Crystal record: RbTl3Si2Se6 (P1)

This crystal was modelled from Tl2SiSe3 (P-1) by replacing 25% of the Tl by Rb in an ordered pattern.

Structure relaxed by r2SCAN in our DFT code. Also run on that structure: the hybrid HSE06 (VASP). Relaxed separately: PBEsol (our DFT code).

Computing times, on virtual CPUs of a shared Intel Xeon server
Method | k-points | One run
r2SCAN (our DFT code) | 4×4×3 | 4.5 min on 2 CPUs
PBEsol (our DFT code) | 4×4×3 | 2.7 min on 2 CPUs
HSE06 (VASP) | 2×3×2 | not given
DD-r2SCANH (our DFT code) | 2×3×2 | 3.7 min on 2 CPUs
One run is the wall time to compute the 12-atom cell from scratch, at fixed geometry with those k-points, plus any analysis of its bands, orbitals and charges, which differs between methods. One run of DD-r2SCANH (our DFT code) leaves out the run for its permittivity.

Spin-orbit coupling is left out of the properties listed below, though the crystal holds Tl.

The crystal is triclinic (P1). Its primitive cell in POSCAR format:
RbTl3Si2Se6
1.0
-7.1807 -0.008 0.1384
2.836 -6.4411 -0.0486
-0.0424 3.633 8.0602
Si Se Rb Tl
2 6 1 3
Direct
0.4551 0.0635 0.1828
0.547 0.9276 0.8211
0.1278 0.963 0.2273
0.8667 0.0124 0.7579
0.2978 0.7341 0.6014
0.6893 0.2564 0.4124
0.4917 0.7426 0.9977
0.5287 0.256 0.0094
0.0695 0.4034 0.1688
0.9365 0.6354 0.8232
0.3125 0.2266 0.6026
0.6773 0.779 0.3954

Si has 4 Se at 2.23 to 2.34 Å.

Property | Method and value
Band gap (eV) | r2SCAN gives 2.13, HSE06 gives 2.50, PBEsol gives 1.57
Formation energy (eV/atom) | r2SCAN gives −0.721, PBEsol gives −0.570
Volume per atom (Å³) | r2SCAN gives 31.09, PBEsol gives 29.25
Bulk modulus (GPa) | PBEsol gives 16
Harmonic-mean hole mass (m_e) | r2SCAN gives 1.19, PBEsol gives 0.93
Long-wavelength refractive index | r2SCAN gives 2.43, PBEsol gives 2.73

In r2SCAN the gap is indirect; the valence edge is mainly Se p.

At 0 K, r2SCAN finds a vibration that is very soft or unstable. Its r2SCAN energy of mixing from Tl2SiSe3 and Rb2SiSe3 in the P-1 structure is −6 meV/atom.